Relaxed structures: FeI3

In FeI3, every I atom was replaced by Cl or Br. Each began in the structure of FeI3, and the atoms and the lattice relaxed within its symmetry.

FeCl3 (R-3), spin-polarized, not the ground state, relaxed in r2SCAN+rVV10:
{"group": "R-3", "cell": {"a": 6.049, "c": 17.363}, "sites": [["Cl", "18f", 0.0005, 0.6449, 0.4214], ["Fe", "6c", 0, 0, 0.1665]]}

FeBr3 (R-3), spin-polarized, not the ground state, relaxed in r2SCAN+rVV10:
{"group": "R-3", "cell": {"a": 6.404, "c": 18.445}, "sites": [["Br", "18f", 0.0007, 0.3526, 0.4206], ["Fe", "6c", 0, 0, 0.1664]]}

FeBr3 (R-3), spin-polarized, not the ground state, relaxed in rVV10:
{"group": "R-3", "cell": {"a": 6.462, "c": 18.281}, "sites": [["Br", "18f", 0.0006, 0.6516, 0.4187], ["Fe", "6c", 0, 0, 0.1664]]}
